Computed properties of CsCaLaI6 (P312)

This crystal was derived from CsCaBiBr6 (P312) by replacing Bi by La, then replacing Br by I.

We optimised the atoms and lattice with plane-wave r2SCAN in our DFT code, keeping the symmetry. We then ran the hybrid HSE06 (VASP) on the result. For comparison we relaxed it with PBEsol (our DFT code) and r2SCAN+SOC (our DFT code).

Computing times, on virtual CPUs of a shared AMD EPYC server
Method | k-points | One run
r2SCAN (our DFT code) | 4×4×4 | 88 s on 1 CPU
PBEsol (our DFT code) | 4×4×4 | 51 s on 1 CPU
r2SCAN+SOC (our DFT code) | 4×4×4 | 60 s on 4 CPUs
DSH (our DFT code) | 2×2×2 | 97 s on 1 CPU
HSE06 (VASP) | 2×2×2 | not given
One run is the wall time to compute the 9-atom cell from scratch, at fixed geometry with those k-points, plus any analysis of its bands, orbitals and charges, which differs between methods. One run of DSH (our DFT code) leaves out the run for its permittivity. Semilocal runs correct the energies, forces and stresses of HSE06 (VASP) for a coarse k-mesh, and a single run's time leaves them out.

The formation energy's elemental references include the I2 molecule. The HSE06 k-mesh is coarse, which can put its gap about 0.05 eV off.

Trigonal, P312 (No. 149), with a = 8.178 Å, c = 8.436 Å
Ca 1d (1/3, 2/3, 1/2)
I 6l (0.0038, 0.6283, 0.282)
Cs 1a (0, 0, 0)
La 1f (2/3, 1/3, 1/2)

Cs has 6 I at 3.87 Å; Ca has 6 I at 3.15 Å; La has 6 I at 3.19 Å.

Property | Method and value
Band gap (eV) | r2SCAN gives 3.70, HSE06 gives 4.64, PBEsol gives 3.35, r2SCAN+SOC gives 3.37
Formation energy (eV/atom) | r2SCAN gives −1.964, PBEsol gives −1.759, r2SCAN+SOC gives −1.950
Volume per atom (Å³) | r2SCAN gives 54.29, PBEsol gives 51.67, r2SCAN+SOC gives 54.29
Bulk modulus (GPa) | PBEsol gives 6
Mean electronic permittivity | r2SCAN gives 3.02, PBEsol gives 3.32
Shear modulus (GPa) | PBEsol gives 2
Debye temperature from elasticity (K) | PBEsol gives 71
Highest TO phonon at Γ (cm⁻¹) | r2SCAN gives 181, PBEsol gives 186

In r2SCAN the gap is direct; the valence edge is mainly I p; the conduction edge is mainly La f. The hybrid DSH in our DFT code disagrees on the band gap, giving 6.10 eV. Local-orbital LDA in the program CP2K disagrees on the volume per atom, giving 47.20 Å³.

At 0 K, r2SCAN finds a vibration that is very soft or unstable.